Trigonal BaAgZnIn from first principles

This crystal was derived from BaAuZnIn (R3m) by replacing Au by Ag.

r2SCAN: meta-GGA DFT (our DFT code), gave the structure
HSE06: hybrid DFT (our DFT code), relaxed for itself
PBEsol: plane-wave DFT (our DFT code), relaxed for itself
PET-OMAD-S: machine-learned potential, relaxed for itself

Computing times, on virtual CPUs of a shared AMD EPYC server
Method | k-points | One run
r2SCAN (our DFT code) | 11×11×11 | 87 s on 1 CPU
r2SCAN (GPAW) | 11×11×11 | not given
PBEsol (our DFT code) | 11×11×11 | 64 s on 1 CPU
r2SCAN+rVV10 (VASP) | 11×11×11 | not given
TM (VASP) | 11×11×11 | not given
HSE12s (our DFT code) | 9×9×9 | 64 s on 8 CPUs
HSE06 (our DFT code) | 9×9×9 | 52 s on 8 CPUs
PET-OMAD-S | n/a | under 1 s on 1 CPU
One run is the wall time to compute the 4-atom cell from scratch, at fixed geometry with those k-points, plus any analysis of its bands, orbitals and charges, which differs between methods.

The Fermi velocity is from interpolated bands, which at times puts it 10 to 20% too low. HSE06 tends to make a metal's bands too wide and its moments too large, so a GGA is often nearer to measurement. The density of states is a broadened average over interpolated bands, and can be 20% or more from the value at the Fermi level itself.

Property | r2SCAN | HSE06 | PBEsol | PET-OMAD-S
Formation energy (eV/atom) | −0.293 | −0.270 | −0.242 | −0.234
Volume per atom (Å³) | 28.39 | 29.15 | 27.27 | 27.31
Bulk modulus (GPa) | n/a | n/a | n/a | 39
Density of states at E_F (states/eV per atom) | 0.72 | 0.67 | 0.73 | n/a
Highest phonon at Γ (cm⁻¹) | 156 | 152 | 165 | 164
Mean Fermi velocity (10⁵ m/s) | 4.1 | 4.3 | 4.0 | n/a

It has no band gap in r2SCAN. It has none in HSE12s or HSE06 either.

At 0 K, r2SCAN finds no imaginary vibration at the zone centre.

The crystal is trigonal, R3m (No. 160, hexagonal axes), with a = 4.650 Å, c = 18.192 Å. Its sites are Zn 3a (0, 0, 0.5256); In 3a (0, 0, 0.8054); Ba 3a (0, 0, 0.0038); Ag 3a (0, 0, 0.1994).